Relaxed structures: Na2LiScCl6

One point defect at a time was put into Na2LiScCl6: Sc-on-Na antisite (site 2 of 2); Cl vacancy (site 1 of 2); Cl vacancy (site 2 of 2). The perfect cell has 40 atoms. Its lattice was held, and the atoms relaxed.

A neutral Sc-on-Na antisite (site 2 of 2) in Na2LiScCl6 (R3), 40-atom cell, spin-polarized, relaxed in r2SCAN:
{"group": "R3", "cell": {"a": 13.434, "c": 17.675}, "sites": [["Cl", "9b", 0.0055, 0.8326, 0.5548], ["Cl", "9b", 0.0237, 0.8545, 0.2284], ["Cl", "9b", 0.025, 0.3525, 0.2266], ["Cl", "9b", 0.0264, 0.6752, 0.7203], ["Cl", "9b", 0.0264, 0.1755, 0.7241], ["Cl", "9b", 0.1509, 0.4752, 0.7224], ["Cl", "9b", 0.1604, 0.0177, 0.3945], ["Cl", "9b", 0.173, 0.1433, 0.8888], ["Li", "3a", 0, 0, 0.7894], ["Li", "9b", 0.0179, 0.5099, 0.7941], ["Na", "3a", 0, 0, 0.9934], ["Na", "9b", 0.0009, 0.5011, 0.5044], ["Na", "9b", 0.1677, 0.829, 0.3317], ["Sc", "3a", 0, 0, 0.3048], ["Sc", "3a", 0, 0, 0.4829], ["Sc", "9b", 0.0013, 0.4969, 0.3018]]}

A neutral Sc-on-Na antisite (site 2 of 2) in Na2LiScCl6 (R3), 40-atom cell, spin-polarized, relaxed in PBEsol:
{"group": "R3", "cell": {"a": 13.39, "c": 17.428}, "sites": [["Cl", "9b", 0.0058, 0.8314, 0.5535], ["Cl", "9b", 0.0268, 0.8569, 0.2274], ["Cl", "9b", 0.0278, 0.3549, 0.2255], ["Cl", "9b", 0.0291, 0.175, 0.7237], ["Cl", "9b", 0.0292, 0.6747, 0.7189], ["Cl", "9b", 0.147, 0.4719, 0.7212], ["Cl", "9b", 0.1601, 0.02, 0.3944], ["Cl", "9b", 0.1732, 0.1404, 0.8872], ["Li", "3a", 0, 0, 0.7918], ["Li", "9b", 0.015, 0.5076, 0.7956], ["Na", "3a", 0, 0, 0.9963], ["Na", "9b", 0.0006, 0.5012, 0.5066], ["Na", "9b", 0.1677, 0.8291, 0.3349], ["Sc", "3a", 0, 0, 0.3044], ["Sc", "3a", 0, 0, 0.4839], ["Sc", "9b", 0.0023, 0.4974, 0.301]]}

A neutral Cl vacancy (site 1 of 2) in Na2LiScCl6 (R3), 40-atom cell, spin-polarized, relaxed in r2SCAN:
39
Lattice="0 -7.756 -5.8915 -6.7169 3.878 -5.8915 6.7169 3.878 -5.8915" pbc="T T T"
Na 3.325 -1.975 -14.637
Na -3.359 -1.926 -14.611
Na 0.008 3.888 -14.629
Cl -0.765 -1.926 -13.674
Cl 2.04 0.291 -13.708
Cl -1.301 1.683 -13.646
Sc -0.011 0.012 -12.343
Na -3.352 1.95 -11.727
Cl -2.563 -3.99 -10.804
Cl -5.526 -1.592 -10.819
Cl 1.217 -1.596 -10.774
Cl -1.994 -0.247 -10.803
Cl 4.709 -0.204 -10.775
Cl 0.816 1.807 -10.772
Cl -2.162 4.179 -10.805
Cl 1.361 5.584 -10.82
Cl 4.299 -4.009 -10.666
Li 3.433 -2.06 -9.773
Li -3.368 -1.965 -9.589
Li -0.037 3.875 -9.627
Na -0.042 -0.021 -8.763
Cl 5.392 2.218 -7.871
Cl 2.034 3.495 -7.87
Cl -0.796 -5.788 -7.797
Cl 2.039 -3.489 -7.802
Cl -1.306 -2.248 -7.815
Cl -4.134 0.016 -7.82
Cl -1.31 2.213 -7.803
Cl -4.633 3.569 -7.815
Sc -3.362 1.936 -6.453
Sc -0.007 -3.862 -6.449
Sc 3.381 1.988 -6.442
Na -3.37 -1.932 -5.922
Na 0.002 3.877 -5.904
Cl 0.782 -2.004 -4.941
Cl -2.177 0.325 -4.921
Cl 1.372 1.757 -4.874
Li -0.002 0.042 -3.717
Na 0.021 -0.004 -0.05

A neutral Cl vacancy (site 1 of 2) in Na2LiScCl6 (R3), 40-atom cell, spin-polarized, relaxed in PBEsol:
39
Lattice="0 -7.7306 -5.8093 -6.6949 3.8653 -5.8093 6.6949 3.8653 -5.8093" pbc="T T T"
Na 3.354 -1.919 -14.464
Na 0.01 3.881 -14.379
Na -3.387 -1.87 -14.214
Cl -0.717 -1.95 -13.585
Cl 2.009 0.325 -13.58
Cl -1.374 1.687 -13.424
Sc -0.009 -0.005 -12.209
Na -0.014 -3.849 -11.614
Na 3.303 1.942 -11.599
Na -3.364 1.753 -11.313
Cl -2.218 4.157 -10.783
Cl -2.608 -3.968 -10.711
Cl -5.475 -1.539 -10.682
Cl -2 -0.436 -10.733
Cl 1.364 5.484 -10.728
Cl 1.246 -1.573 -10.637
Cl 4.677 -0.236 -10.592
Cl 0.748 1.782 -10.599
Cl 4.41 -3.926 -10.461
Li 3.4 -2.038 -9.527
Li -0.073 3.871 -9.481
Li -3.4 -2.012 -9.385
Na -0.249 -0.085 -8.666
Cl -4.06 -0.006 -7.801
Cl -1.281 2.253 -7.772
Cl -4.608 3.512 -7.815
Cl -0.736 -5.791 -7.734
Cl 2.023 -3.372 -7.718
Cl -1.391 -2.312 -7.743
Cl 5.394 2.271 -7.734
Cl 2.124 3.531 -7.722
Sc -0.039 -3.846 -6.363
Sc -3.334 1.908 -6.41
Sc 3.484 2.211 -6.181
Na -6.524 3.882 -5.862
Cl 0.707 -1.953 -4.89
Cl -2.115 0.339 -4.896
Cl 1.417 1.715 -4.89
Li -0.011 0.037 -3.596

A neutral Cl vacancy (site 2 of 2) in Na2LiScCl6 (R3), 40-atom cell, spin-polarized, relaxed in r2SCAN:
39
Lattice="0 -7.756 -5.8915 -6.7169 3.878 -5.8915 6.7169 3.878 -5.8915" pbc="T T T"
Na -3.351 -1.94 -14.614
Na 0.006 3.925 -14.637
Cl -0.737 -1.945 -13.728
Cl 2.146 0.206 -13.652
Cl -1.351 1.794 -13.64
Sc 0.025 0.014 -12.405
Na -0.034 -3.839 -11.814
Na -3.372 1.922 -11.736
Cl -2.577 -3.993 -10.826
Cl 4.109 -3.948 -10.806
Cl -5.54 -1.623 -10.803
Cl -1.986 -0.267 -10.818
Cl 4.707 -0.239 -10.821
Cl 0.874 1.755 -10.758
Cl -2.191 4.225 -10.803
Cl 1.358 5.565 -10.835
Li -3.339 -1.93 -9.635
Li 0.013 3.836 -9.611
Li 3.644 -1.957 -9.368
Na -0.07 0.031 -8.763
Na 3.379 5.772 -8.778
Cl -0.769 -5.812 -7.818
Cl 2.042 -3.564 -7.833
Cl -1.248 -2.262 -7.848
Cl -4.125 -0.003 -7.829
Cl 2.512 0.016 -7.806
Cl 5.363 2.243 -7.818
Cl -1.331 2.254 -7.832
Cl -4.663 3.559 -7.826
Cl 2.051 3.594 -7.785
Sc -0.004 -3.89 -6.455
Sc -3.375 1.932 -6.473
Sc 3.32 1.933 -6.451
Na -3.334 -1.942 -5.93
Na 6.686 3.862 -5.909
Cl 0.774 -2.041 -4.918
Cl -2.162 0.327 -4.946
Cl 1.336 1.746 -4.904
Li -0.004 0.019 -3.706

A neutral Cl vacancy (site 2 of 2) in Na2LiScCl6 (R3), 40-atom cell, spin-polarized, relaxed in PBEsol:
39
Lattice="0 -7.7306 -5.8093 -6.6949 3.8653 -5.8093 6.6949 3.8653 -5.8093" pbc="T T T"
Na -3.316 -1.975 -14.383
Cl 2.075 0.236 -13.459
Cl -1.278 1.868 -13.478
Cl -0.682 -1.907 -13.367
Sc -0.077 0.197 -12.276
Na 6.661 -3.861 -11.614
Na -3.383 1.933 -11.491
Cl -2.656 -3.957 -10.693
Cl 4.077 -3.925 -10.651
Cl -5.467 -1.577 -10.69
Cl 4.706 -0.302 -10.705
Cl -2.107 4.23 -10.669
Cl 1.318 5.496 -10.68
Cl -1.861 -0.245 -10.6
Cl 0.935 1.6 -10.509
Li 0.049 3.771 -9.458
Li -3.345 -1.931 -9.431
Li 3.616 -1.972 -9.219
Na 3.349 5.747 -8.645
Na -0.082 0.085 -8.234
Cl -0.742 -5.805 -7.785
Cl 2.085 -3.521 -7.772
Cl -1.282 -2.301 -7.829
Cl -4.1 -0.044 -7.754
Cl -1.422 2.34 -7.833
Cl 5.336 2.301 -7.781
Cl -4.72 3.522 -7.771
Cl 2.594 -0.039 -7.744
Cl 1.984 3.555 -7.698
Sc 0.007 -3.89 -6.423
Sc -3.425 1.926 -6.403
Sc 3.339 1.922 -6.384
Na -3.268 -1.942 -5.824
Na -0.127 3.677 -5.839
Cl 0.707 -1.977 -4.946
Cl -2.108 0.37 -4.945
Cl 1.361 1.649 -4.865
Li -0.023 0.023 -3.588
Na 0.056 -3.704 -2.882
